Relaxed structures: Cs2ZrSe3

In Cs2ZrSe3, every Zr atom was replaced by Ti, Sn or Hf. Each began in the structure of Cs2ZrSe3, and the atoms and the lattice relaxed within its symmetry.

Cs2ZrSe3 (Cmcm), relaxed in AM05 (SIESTA):
{"group": "Cmcm", "cell": {"a": 13.31, "b": 9.476, "c": 7.144}, "sites": [["Cs", "8g", 0.1563, 0.1642, 0.25], ["Se", "4c", 0, 0.1564, 0.75], ["Se", "8e", 0.1358, 0.5, 0], ["Zr", "4c", 0, 0.4178, 0.75]]}

Cs2TiSe3 (Cmcm), relaxed in PBEsol (our DFT code):
{"group": "Cmcm", "cell": {"a": 12.85, "b": 9.32, "c": 6.747}, "sites": [["Cs", "8g", 0.1536, 0.1637, 0.25], ["Se", "4c", 0, 0.1684, 0.75], ["Se", "8e", 0.1327, 0.5, 0], ["Ti", "4c", 0, 0.4204, 0.75]]}

Cs2TiSe3 (Cmcm), relaxed in r2SCAN (our DFT code):
{"group": "Cmcm", "cell": {"a": 13.021, "b": 9.487, "c": 6.875}, "sites": [["Cs", "8g", 0.1541, 0.1634, 0.25], ["Se", "4c", 0, 0.1723, 0.75], ["Se", "8e", 0.1307, 0.5, 0], ["Ti", "4c", 0, 0.4209, 0.75]]}

Cs2TiSe3 (Cmcm), relaxed in AM05 (SIESTA):
{"group": "Cmcm", "cell": {"a": 13.087, "b": 9.382, "c": 6.849}, "sites": [["Cs", "8g", 0.1547, 0.1652, 0.25], ["Se", "4c", 0, 0.1695, 0.75], ["Se", "8e", 0.1311, 0.5, 0], ["Ti", "4c", 0, 0.4203, 0.75]]}

Cs2SnSe3 (Cmcm), unstable to distortion according to a learned potential, relaxed in PBEsol (our DFT code):
{"group": "Cmcm", "cell": {"a": 13.093, "b": 9.433, "c": 7.225}, "sites": [["Cs", "8g", 0.1546, 0.1634, 0.25], ["Se", "4c", 0, 0.1509, 0.75], ["Se", "8e", 0.1371, 0.5, 0], ["Sn", "4c", 0, 0.4158, 0.75]]}

Cs2SnSe3 (Cmcm), unstable to distortion according to a learned potential, relaxed in r2SCAN (our DFT code):
{"group": "Cmcm", "cell": {"a": 13.248, "b": 9.599, "c": 7.288}, "sites": [["Cs", "8g", 0.1541, 0.1628, 0.25], ["Se", "4c", 0, 0.157, 0.75], ["Se", "8e", 0.1354, 0.5, 0], ["Sn", "4c", 0, 0.4176, 0.75]]}

Cs2SnSe3 (Cmcm), unstable to distortion according to a learned potential, relaxed in AM05 (SIESTA):
{"group": "Cmcm", "cell": {"a": 13.461, "b": 9.516, "c": 7.308}, "sites": [["Cs", "8g", 0.1554, 0.1642, 0.25], ["Se", "4c", 0, 0.1493, 0.75], ["Se", "8e", 0.1349, 0.5, 0], ["Sn", "4c", 0, 0.4145, 0.75]]}

Cs2HfSe3 (Cmcm), relaxed in PBEsol (our DFT code):
{"group": "Cmcm", "cell": {"a": 13.034, "b": 9.404, "c": 7.032}, "sites": [["Cs", "8g", 0.1544, 0.1629, 0.25], ["Hf", "4c", 0, 0.4192, 0.75], ["Se", "4c", 0, 0.1575, 0.75], ["Se", "8e", 0.1373, 0.5, 0]]}

Cs2HfSe3 (Cmcm), relaxed in r2SCAN (our DFT code):
{"group": "Cmcm", "cell": {"a": 13.21, "b": 9.573, "c": 7.137}, "sites": [["Cs", "8g", 0.1545, 0.162, 0.25], ["Hf", "4c", 0, 0.4198, 0.75], ["Se", "4c", 0, 0.1619, 0.75], ["Se", "8e", 0.1353, 0.5, 0]]}

Cs2HfSe3 (Cmcm), relaxed in AM05 (SIESTA):
{"group": "Cmcm", "cell": {"a": 13.27, "b": 9.456, "c": 7.093}, "sites": [["Cs", "8g", 0.1555, 0.1636, 0.25], ["Hf", "4c", 0, 0.4191, 0.75], ["Se", "4c", 0, 0.1594, 0.75], ["Se", "8e", 0.1347, 0.5, 0]]}

Cs2TiSe3 (Cmcm), held on the lattice of Cs2ZrSe3, relaxed in HSE06 (our DFT code):
{"group": "Cmcm", "cell": {"a": 13.368, "b": 9.566, "c": 7.176}, "sites": [["Cs", "8g", 0.1586, 0.1656, 0.25], ["Se", "4c", 0, 0.1786, 0.75], ["Se", "8e", 0.1256, 0.5, 0], ["Ti", "4c", 0, 0.4231, 0.75]]}

Cs2TiSe3 (Cmcm), held on the lattice of Cs2ZrSe3, relaxed in PBEsol (our DFT code):
{"group": "Cmcm", "cell": {"a": 13.058, "b": 9.424, "c": 7.06}, "sites": [["Cs", "8g", 0.1573, 0.1652, 0.25], ["Se", "4c", 0, 0.1734, 0.75], ["Se", "8e", 0.129, 0.5, 0], ["Ti", "4c", 0, 0.4222, 0.75]]}

Cs2TiSe3 (Cmcm), held on the lattice of Cs2ZrSe3, relaxed in r2SCAN (our DFT code):
{"group": "Cmcm", "cell": {"a": 13.238, "b": 9.595, "c": 7.183}, "sites": [["Cs", "8g", 0.1577, 0.165, 0.25], ["Se", "4c", 0, 0.1776, 0.75], ["Se", "8e", 0.1273, 0.5, 0], ["Ti", "4c", 0, 0.4229, 0.75]]}

Cs2TiSe3 (Cmcm), held on the lattice of Cs2ZrSe3, relaxed in AM05 (SIESTA):
{"group": "Cmcm", "cell": {"a": 13.311, "b": 9.477, "c": 7.143}, "sites": [["Cs", "8g", 0.1584, 0.1673, 0.25], ["Se", "4c", 0, 0.1743, 0.75], ["Se", "8e", 0.1277, 0.5, 0], ["Ti", "4c", 0, 0.4221, 0.75]]}
